Crystal record: Ba3ZnP2O (P4/mmm)

This crystal was modelled from Ba3ZnP2S (P4/mmm; itself made from Ba3ZnN2O by substitution) by replacing S by O.

How was it computed?
We optimised the atoms and lattice with plane-wave PBE in Quantum ESPRESSO, keeping the symmetry. We then ran the hybrid HSE06@PBE (GPAW) and PBEsol (VASP) on the result. For comparison we relaxed it with the machine-learned potential MACE-MPA-0.

Computing times, on virtual CPUs of a shared server
Method | k-points | One run
PBE (Quantum ESPRESSO) | 6×6×3 | 2.6 min on 4 CPUs
PBEsol (VASP) | 6×6×3 | not given
HSE06@PBE (GPAW) | 3×3×2 | not given
MACE-MPA-0 | n/a | 1.2 s on 1 CPU
One run is the wall time to compute the 7-atom cell from scratch, at fixed geometry with those k-points, plus any analysis of its bands, orbitals and charges, which differs between methods.

A machine-learned potential finds that this structure, once disturbed, distorts and gains at least 31 meV per atom. The formation energy's elemental references include orthorhombic P.

Where are the atoms?
data_Ba3ZnP2O
_symmetry_space_group_name_H-M 'P4/mmm'
_symmetry_Int_Tables_number 123
_cell_length_a 4.59
_cell_length_b 4.59
_cell_length_c 10.47
_cell_angle_alpha 90
_cell_angle_beta 90
_cell_angle_gamma 90
loop_
_atom_site_label
_atom_site_fract_x
_atom_site_fract_y
_atom_site_fract_z
P1 0.5 0.5 0.2116
O1 0 0 0.5
Zn1 0.5 0.5 0
Ba1 0 0 0.2512
Ba2 0.5 0.5 0.5

What does the calculation predict?
Property | Method and value
Band gap (eV) | PBE gives 0.61, HSE06@PBE gives 1.24, PBEsol gives 0.41
Formation energy (eV/atom) | PBE gives −1.271, MACE-MPA-0 gives −1.275
Volume per atom (Å³) | PBE gives 31.51, MACE-MPA-0 gives 31.13
Bulk modulus (GPa) | MACE-MPA-0 gives 33

In PBE the gap is nearly direct; the valence edge is mainly P p; the conduction edge is mainly Ba d.

What is known of its stability?
At 0 K, MACE-MPA-0 finds it unstable, with imaginary vibration at the zone centre (down to 128i cm⁻¹).